Relaxed structures: Ge5Si2C

Films of Ge5Si2C with (11-20) faces were cut to different thicknesses. Each has the bulk's composition, and bare surfaces. Indices refer to the conventional cell of the ordered crystal (P3m1). The in-plane lattice was held at the bulk's, and all atoms relaxed.

Ge5Si2C (P3m1), relaxed in LDA (GPAW):
{"group": "P3m1", "cell": {"a": 3.755, "c": 12.358}, "sites": [["C", "1a", 0, 0, 0.5843], ["Ge", "1a", 0, 0, 0.9035], ["Ge", "1b", "1/3", "2/3", 0.1649], ["Ge", "1b", "1/3", "2/3", 0.3611], ["Ge", "1c", "2/3", "1/3", 0.6306], ["Ge", "1c", "2/3", "1/3", 0.8282], ["Si", "1a", 0, 0, 0.095], ["Si", "1a", 0, 0, 0.4324]]}

The (11-20) surface of Ge5Si2C (P3m1), 3.8 Å film, relaxed in LDA (GPAW):
16
Lattice="12.3578 0 0 0 6.5042 0 0 0 14.8776" pbc="T T F"
Ge 8.077 1.488 6.138
Ge 2.211 5.078 6.081
Si 11.333 3.184 6.23
Ge 1.102 3.295 7.223
Ge 10.201 1.466 7.295
Si 7.002 3.225 7.336
C 5.22 3.314 7.289
Ge 4.285 4.966 7.305
Si 7.002 6.477 7.542
C 5.22 0.062 7.589
Ge 4.285 1.714 7.573
Ge 10.201 4.718 7.582
Ge 1.102 0.043 7.655
Si 11.333 6.436 8.648
Ge 8.077 4.74 8.739
Ge 2.211 1.826 8.797

The (11-20) surface of Ge5Si2C (P3m1), 5.6 Å film, relaxed in LDA (GPAW):
24
Lattice="12.3578 0 0 0 6.5042 0 0 0 16.7553" pbc="T T F"
Ge 2.208 5.587 6.017
Ge 7.897 0.928 6.112
Si 11.106 3.525 6.083
Ge 1.046 3.529 6.764
Ge 10.176 1.471 6.928
Ge 4.418 5.102 7.047
Si 7.066 2.956 7.071
C 5.311 3.358 7.617
Si 7.056 0.333 8.378
Ge 4.287 1.774 8.378
Ge 1.883 1.895 8.378
Ge 10.527 4.128 8.378
Ge 8.181 4.654 8.378
Ge 1.377 5.966 8.378
Si 11.327 6.435 8.378
C 5.199 6.458 8.378
C 5.311 3.358 9.138
Si 7.066 2.956 9.684
Ge 4.418 5.102 9.708
Ge 10.176 1.471 9.827
Ge 1.046 3.529 9.991
Ge 7.897 0.928 10.643
Si 11.106 3.525 10.672
Ge 2.208 5.587 10.738

The (11-20) surface of Ge5Si2C (P3m1), 7.5 Å film, relaxed in LDA (GPAW):
32
Lattice="12.3578 0 0 0 6.5042 0 0 0 18.6329" pbc="T T F"
Si 11.147 3.53 6.006
Ge 2.304 5.489 6.011
Ge 7.858 0.988 6.18
Ge 1.095 3.517 6.724
Ge 10.135 1.553 6.855
Si 6.966 3.058 6.914
C 5.236 3.314 7.246
Ge 4.365 5.034 7.286
Ge 1.218 6.281 8.152
Si 7.075 0.094 8.314
Ge 10.46 4.245 8.272
Si 11.214 6.503 8.301
Ge 2.042 2.049 8.401
Ge 4.499 1.972 8.447
Ge 8.05 4.458 8.408
C 5.199 6.453 8.386
Ge 8.05 1.205 10.225
C 5.199 3.201 10.247
Ge 4.499 5.224 10.186
Ge 2.042 5.301 10.232
Si 7.075 3.346 10.318
Si 11.214 3.251 10.332
Ge 10.46 0.992 10.361
Ge 1.218 3.029 10.481
Ge 4.365 1.782 11.347
C 5.236 0.062 11.387
Si 6.966 6.31 11.719
Ge 10.135 4.805 11.778
Ge 1.095 0.265 11.909
Ge 7.858 4.24 12.453
Si 11.147 0.278 12.627
Ge 2.304 2.237 12.622

The (11-20) surface of Ge5Si2C (P3m1), 9.4 Å film, relaxed in LDA (GPAW):
40
Lattice="12.3578 0 0 0 6.5042 0 0 0 20.5105" pbc="T T F"
Si 11.144 3.552 6.002
Ge 2.333 5.549 6.043
Ge 7.825 0.978 6.16
Ge 1.12 3.546 6.686
Ge 10.125 1.564 6.819
Si 6.907 3.041 6.901
C 5.192 3.319 7.264
Ge 4.331 5.034 7.375
Ge 10.4 4.258 8.238
Ge 1.228 6.3 8.179
Si 11.206 6.484 8.226
Si 7.073 0.112 8.326
Ge 2.085 2.052 8.3
Ge 7.999 4.451 8.373
C 5.199 6.473 8.55
Ge 4.516 2.037 8.589
Ge 10.447 1.023 10.255
Ge 8.011 1.104 10.255
C 5.169 3.075 10.255
Ge 1.183 3.15 10.255
Si 7.053 3.253 10.255
Si 11.191 3.269 10.255
Ge 2.116 5.367 10.255
Ge 4.619 5.351 10.255
Ge 4.516 2.037 11.922
C 5.199 6.473 11.961
Ge 7.999 4.451 12.138
Si 7.073 0.112 12.185
Ge 2.085 2.052 12.21
Ge 10.4 4.258 12.272
Ge 1.228 6.3 12.331
Si 11.206 6.484 12.285
Ge 4.331 5.034 13.135
C 5.192 3.319 13.246
Si 6.907 3.041 13.61
Ge 10.125 1.564 13.692
Ge 1.12 3.546 13.824
Ge 7.825 0.978 14.351
Si 11.144 3.552 14.508
Ge 2.333 5.549 14.468
